Monoclinic Hf3NbSe8 from first principles

Hf3NbSe8 was built from Hf3ZrO8 (C2/m; itself made from HfO2 by substitution) by replacing O by Se, then replacing Zr by Nb.

Method
We optimised the atoms and lattice with plane-wave LDA in GPAW, keeping the symmetry. For comparison we relaxed it with the machine-learned potential PET-MAD-S 1.6.

Computing times, on virtual CPUs of a shared server
Method | k-points | One run
LDA (GPAW) | 5×5×5 | 3 min on 6 CPUs
TPSS (VASP) | 5×5×5 | not given
PET-MAD-S 1.6 | n/a | under 1 s on 1 CPU
One run is the wall time to compute the 12-atom cell from scratch, at fixed geometry with those k-points, plus any analysis of its bands, orbitals and charges, which differs between methods.

The density of states is a broadened average over interpolated bands, and can be 20% or more from the value at the Fermi level itself. The orbitals' densities at the program's own Fermi level add up to more than the LDA density of states. Two such values in three are over 10% too low, and some by half.

Structure
The crystal is monoclinic (C2/m). Its primitive cell in fractional coordinates:
a, b, c = 7.473, 7.473, 5.775 Å; α, β, γ = 90.19°, 90.19°, 57.74°
Se 0.3315 0.8195 0.7338
Se 0.1746 0.1746 0.2298
Se 0.33 0.33 0.7674
Se 0.6685 0.1805 0.2662
Se 0.8195 0.3315 0.7338
Se 0.67 0.67 0.2326
Se 0.8254 0.8254 0.7702
Se 0.1805 0.6685 0.2662
Nb 0.5 0.5 0
Hf 0 0 0
Hf 0.5 0 0.5
Hf 0 0.5 0.5

Stability
At 0 K, PET-MAD-S 1.6 finds no imaginary vibration in a supercell of 24 atoms.

Properties
Property | LDA | PET-MAD-S 1.6
Formation energy (eV/atom) | −1.059 | −1.237
Volume per atom (Å³) | 22.73 | 24.67
Bulk modulus (GPa) | n/a | 55
Density of states within 0.4 eV of E_F (states/eV per atom) | 0.32 | n/a

It has no band gap in LDA, and the states at the Fermi level are mainly Nb d and Hf d.